CrMnP2S6 (C2)

The starting structure is that of MnPS3 (C2/m), with half of the Mn replaced by Cr in one ordered arrangement.

Structure relaxed by rev-vdW-DF2 in the program VASP.

Computing times, on virtual CPUs of a shared server
Method | k-points | One run
rev-vdW-DF2 (VASP) | 6×6×5 | 3.4 min on 8 CPUs
One run is the wall time to compute the 10-atom cell from scratch, at fixed geometry with those k-points, plus any analysis of its bands, orbitals and charges, which differs between methods.

The density of states is a broadened average over interpolated bands, and can be 20% or more from the value at the Fermi level itself. The formation energy's elemental references include antiferromagnetic fcc Mn, orthorhombic P and the S8 molecule. The spins were started parallel, and another order may lie lower. The k-mesh alone can make changes of about 3% in the density of states, so its trend here is hardly resolved.

The crystal is monoclinic (C2). Its primitive cell in extended XYZ format, in Å:
10
Lattice="2.9486 -5.1081 -0.0005 2.9486 5.1081 -0.0005 -1.9432 0 6.2655" pbc="T T T"
P 0.005 0 1.1
P 3.949 0 5.164
S 1.073 -1.717 1.539
S 2.881 -1.717 4.726
S 0.077 -0.07 4.728
S 3.877 -0.07 1.537
S 3.003 1.787 4.72
S 0.951 1.787 1.544
Cr 2.949 -1.705 0
Mn 2.949 1.707 0

Property | rev-vdW-DF2
Formation energy (eV/atom) | −0.470
Spin moment per atom (μB) | 0.70
Volume per atom (Å³) | 18.87
Density of states at E_F (states/eV per atom) | 0.22

It has no band gap in rev-vdW-DF2, and the states at the Fermi level are mainly Cr d and Mn d.